Relaxed structures: Fe2CoGaC

In Fe2CoGaC, one C atom in 6 was replaced by B, N or S. All runs used one cell of 30 atoms, in which the atoms and the lattice relaxed.

Fe2CoGaC (P2/m), spin-polarized, relaxed in r2SCAN:
{"group": "P2/m", "cell": {"a": 3.785, "b": 3.784, "c": 3.786, "beta": 90.04}, "sites": [["C", "1c", 0, 0, 0.5], ["Co", "1a", 0, 0, 0], ["Fe", "1f", 0, 0.5, 0.5], ["Fe", "1g", 0.5, 0, 0.5], ["Ga", "1e", 0.5, 0.5, 0]]}

Fe2CoGaC (started in P2/m), spin-polarized, relaxed in PBEsol:
{"group": "P4/mmm", "cell": {"a": 3.701, "c": 3.704}, "sites": [["C", "1b", 0, 0, 0.5], ["Co", "1a", 0, 0, 0], ["Fe", "2e", 0, 0.5, 0.5], ["Ga", "1c", 0.5, 0.5, 0]]}

B substituting for C in Fe2CoGaC (P2/m), 1 in 6, spin-polarized, relaxed in r2SCAN:
{"group": "C2/m", "cell": {"a": 10.733, "b": 7.588, "c": 8.478, "beta": 108.42}, "sites": [["B", "2c", 0, 0, 0.5], ["C", "2d", 0, 0.5, 0.5], ["C", "4i", 0.165, 0.5, 0.1655], ["C", "4i", 0.1678, 0, 0.1653], ["Co", "4i", 0.083, 0.5, 0.3329], ["Co", "4i", 0.0855, 0, 0.3314], ["Co", "4i", 0.2489, 0.5, 0.9999], ["Fe", "2a", 0, 0, 0], ["Fe", "2b", 0, 0.5, 0], ["Fe", "4h", 0, 0.2543, 0.5], ["Fe", "4i", 0.1662, 0.5, 0.6671], ["Fe", "4i", 0.171, 0, 0.6694], ["Fe", "8j", 0.1662, 0.25, 0.1652], ["Ga", "4f", 0.25, 0.25, 0.5], ["Ga", "8j", 0.0825, 0.2475, 0.8304]]}

B substituting for C in Fe2CoGaC (P2/m), 1 in 6, spin-polarized, relaxed in PBEsol:
{"group": "C2/m", "cell": {"a": 10.503, "b": 7.42, "c": 8.303, "beta": 108.51}, "sites": [["B", "2c", 0, 0, 0.5], ["C", "2d", 0, 0.5, 0.5], ["C", "4i", 0.1656, 0.5, 0.1657], ["C", "4i", 0.1672, 0, 0.1656], ["Co", "4i", 0.0822, 0.5, 0.3319], ["Co", "4i", 0.0853, 0, 0.3309], ["Co", "4i", 0.2483, 0.5, 0.9986], ["Fe", "2a", 0, 0, 0], ["Fe", "2b", 0, 0.5, 0], ["Fe", "4h", 0, 0.2544, 0.5], ["Fe", "4i", 0.1669, 0.5, 0.6666], ["Fe", "4i", 0.1705, 0, 0.6698], ["Fe", "8j", 0.166, 0.25, 0.1643], ["Ga", "4f", 0.25, 0.25, 0.5], ["Ga", "8j", 0.0829, 0.2478, 0.831]]}

B substituting for C in Fe2CoGaC (P2/m), 1 in 6, spin-polarized, relaxed in HSE06:
{"group": "C2/m", "cell": {"a": 10.952, "b": 7.671, "c": 8.618, "beta": 107.51}, "sites": [["B", "2c", 0, 0, 0.5], ["C", "2d", 0, 0.5, 0.5], ["C", "4i", 0.1618, 0.5, 0.1626], ["C", "4i", 0.1682, 0, 0.1645], ["Co", "4i", 0.0823, 0.5, 0.3319], ["Co", "4i", 0.0841, 0, 0.3303], ["Co", "4i", 0.2479, 0.5, 0.0001], ["Fe", "2a", 0, 0, 0], ["Fe", "2b", 0, 0.5, 0], ["Fe", "4h", 0, 0.2542, 0.5], ["Fe", "4i", 0.1662, 0.5, 0.6663], ["Fe", "4i", 0.1709, 0, 0.6704], ["Fe", "8j", 0.1669, 0.2488, 0.1652], ["Ga", "4f", 0.25, 0.25, 0.5], ["Ga", "8j", 0.0815, 0.2484, 0.8328]]}

N substituting for C in Fe2CoGaC (P2/m), 1 in 6, spin-polarized, relaxed in r2SCAN:
{"group": "C2/m", "cell": {"a": 10.71, "b": 7.572, "c": 8.465, "beta": 108.47}, "sites": [["C", "2d", 0, 0.5, 0.5], ["C", "4i", 0.166, 0, 0.1676], ["C", "4i", 0.1676, 0.5, 0.1668], ["Co", "4i", 0.0831, 0.5, 0.3328], ["Co", "4i", 0.084, 0, 0.3335], ["Co", "4i", 0.2497, 0, 0.0007], ["Fe", "2a", 0, 0, 0], ["Fe", "2b", 0, 0.5, 0], ["Fe", "4h", 0, 0.2495, 0.5], ["Fe", "4i", 0.1658, 0, 0.6667], ["Fe", "4i", 0.1669, 0.5, 0.6662], ["Fe", "8j", 0.1662, 0.2502, 0.1663], ["Ga", "4f", 0.25, 0.25, 0.5], ["Ga", "8j", 0.084, 0.2516, 0.8352], ["N", "2c", 0, 0, 0.5]]}

N substituting for C in Fe2CoGaC (P2/m), 1 in 6, spin-polarized, relaxed in PBEsol:
{"group": "C2/m", "cell": {"a": 10.46, "b": 7.392, "c": 8.27, "beta": 108.48}, "sites": [["C", "2d", 0, 0.5, 0.5], ["C", "4i", 0.1665, 0, 0.1671], ["C", "4i", 0.1672, 0.5, 0.1671], ["Co", "4i", 0.0826, 0, 0.334], ["Co", "4i", 0.0839, 0.5, 0.334], ["Co", "4i", 0.2491, 0, 0.9992], ["Fe", "2a", 0, 0, 0], ["Fe", "2b", 0, 0.5, 0], ["Fe", "4h", 0, 0.2483, 0.5], ["Fe", "4i", 0.165, 0, 0.6655], ["Fe", "4i", 0.1665, 0.5, 0.6668], ["Fe", "8j", 0.1672, 0.2501, 0.1683], ["Ga", "4f", 0.25, 0.25, 0.5], ["Ga", "8j", 0.0836, 0.2514, 0.835], ["N", "2c", 0, 0, 0.5]]}

S substituting for C in Fe2CoGaC (P2/m), 1 in 6, spin-polarized, relaxed in r2SCAN:
30
Lattice="-3.869 3.8188 3.8672 -3.7984 -3.7593 3.878 3.8621 -0.0418 7.7727" pbc="T T T"
S 0.178 0.315 1.923
Co -3.842 0.016 3.89
Ga -1.84 -1.863 3.988
Co 0.047 -0.06 4.01
Ga -1.97 1.811 4.011
Fe -4.689 -1.638 5.799
Fe 1.926 -0.136 5.772
C -3.914 0.035 5.819
Fe -3.779 1.917 5.828
Fe -0.073 -1.93 5.855
Fe -1.961 -0.025 5.859
C -0.011 -0.033 5.88
Co 3.711 -0.067 7.628
Ga -1.847 -1.896 7.743
Co -3.79 -0.009 7.743
Co -0.045 0.015 7.774
Ga -1.878 1.847 7.775
Fe -3.613 -1.905 9.64
Fe -0.125 -1.885 9.7
Fe 1.912 -0.375 9.736
Fe -5.505 -0.313 9.723
C -3.695 0.011 9.679
C 0.071 0.022 9.714
Fe -1.82 0.128 9.709
Fe 0.438 1.898 9.687
Ga -1.94 -1.933 11.481
Co -3.773 0.023 11.615
Ga -1.917 1.936 11.56
C -3.818 0.002 13.515
Fe -1.978 0.498 13.599

S substituting for C in Fe2CoGaC (P2/m), 1 in 6, spin-polarized, relaxed in PBEsol:
30
Lattice="-3.7802 3.7737 3.6419 -3.6318 -3.7589 3.7751 3.8132 -0.2075 7.5238" pbc="T T T"
S 0.195 0.382 2.037
Ga -1.883 1.9 3.605
Co -3.73 3.684 3.637
Ga -1.834 -1.908 3.788
Co 0.229 -0.416 3.891
Fe -4.036 -1.593 5.207
Fe -1.835 -0.111 5.536
Fe 0.152 1.659 5.485
C -3.705 0.121 5.552
Fe -3.77 1.925 5.564
Fe 1.93 -0.257 5.709
C 0.042 -0.208 5.671
Co -3.685 -0.134 7.415
Co 0.02 -0.176 7.509
Ga -1.762 1.669 7.48
Ga -1.704 -2.033 7.565
Fe 0.117 1.755 9.248
C -3.596 -0.191 9.308
Fe -1.771 -0.074 9.333
Fe -5.369 -0.435 9.394
Fe 1.935 -0.267 9.393
C 0.098 -0.124 9.368
Fe -3.802 1.673 9.396
Fe 0.022 -2.008 9.534
Ga -1.909 -2.012 11.136
Co -3.631 -0.124 11.213
Co 0.052 0.085 11.187
Ga -1.836 1.753 11.177
C -3.636 -0.122 13.086
Fe -1.803 0.021 13.06

S substituting for C in Fe2CoGaC (P2/m), 1 in 6, spin-polarized, relaxed in HSE06 (doubtful):
30
Lattice="-3.9403 3.9221 3.8718 -3.8477 -3.8884 3.9304 4.0009 -0.1019 7.9078" pbc="T T T"
S 0.233 0.304 1.979
Ga -1.9 -1.91 4.004
Ga -2.009 1.839 3.988
Co 0.11 -0.157 4.081
Fe -4.685 -1.689 5.827
Fe -3.874 1.971 5.848
Fe 1.994 -0.173 5.929
C -3.928 0.041 5.88
Fe -1.961 0.024 5.93
Fe -0.027 -2.023 5.956
C 0.025 -0.075 5.965
Ga -1.832 -2.016 7.848
Co -3.869 -0.026 7.829
Co 0.081 -0.082 7.893
Ga -1.86 1.863 7.933
Fe -3.576 -2.019 9.77
Fe -5.545 -0.492 9.834
Fe 2.035 -0.297 9.848
C -3.726 -0.039 9.787
Fe -1.807 0.039 9.801
Fe 0.344 1.879 9.804
Fe -0.037 -2.006 9.863
C 0.111 -0.058 9.861
Ga -1.917 -1.997 11.648
Co -3.813 -0.032 11.749
Ga -1.877 1.89 11.699
Co 0.063 -0.088 11.829
C -3.832 -0.056 13.675
Fe -1.926 0.345 13.752
Co -3.844 -0.075 15.567
